Crystal record: NaInSTe (I212121)

This crystal was modelled from AgInSTe (I212121; itself made from AgInS2 by substitution) by replacing Ag by Na.

Method
PBEsol: plane-wave DFT (VASP), gave the structure
HSE06@PBE: hybrid DFT (GPAW), at the PBEsol geometry
PET-OMat-S: machine-learned potential, relaxed for itself

Computing times, on virtual CPUs of a shared server
Method | k-points | One run
PBEsol (VASP) | 6×6×6 | not given
HSE06@PBE (GPAW) | 4×4×4 | 8.4 min on 4 CPUs
PET-OMat-S | n/a | under 1 s on 1 CPU
One run is the wall time to compute the 8-atom cell from scratch, at fixed geometry with those k-points, plus any analysis of its bands, orbitals and charges, which differs between methods.

The cell's proportions changed by 30% as it relaxed. Spin-orbit coupling is left out of the properties listed below, though the crystal holds Te. The formation energy's elemental references include the S8 molecule.

Structure
data_NaInSTe
_symmetry_space_group_name_H-M 'I212121'
_symmetry_Int_Tables_number 24
_cell_length_a 6.646
_cell_length_b 7.012
_cell_length_c 10.482
_cell_angle_alpha 90
_cell_angle_beta 90
_cell_angle_gamma 90
loop_
_atom_site_label
_atom_site_fract_x
_atom_site_fract_y
_atom_site_fract_z
S1 0.25 0.0529 0
Na1 0 0.25 0.4316
In1 0 0.25 0.8833
Te1 0.7442 0 0.25

Na has 2 S at 2.79 and 2 Te at 3.10 Å; In has 2 S at 2.48 and 2 Te at 2.77 Å.

Properties
Property | Method and value
Band gap (eV) | PBEsol gives 1.56, HSE06@PBE gives 2.43
Formation energy (eV/atom) | PBEsol gives −0.679, PET-OMat-S gives −0.728
Volume per atom (Å³) | PBEsol gives 30.53, PET-OMat-S gives 32.72
Bulk modulus (GPa) | PET-OMat-S gives 22
Harmonic-mean electron mass (m_e) | PBEsol gives 0.202
Harmonic-mean hole mass (m_e) | PBEsol gives 0.44

In PBEsol the gap is direct; the valence edge is mainly S p and Te p. Local-orbital rev-vdW-DF2 in the program CP2K has no result, as it failed a test of convergence.

Stability
At 0 K, PET-OMat-S finds no imaginary vibration in a supercell of 64 atoms.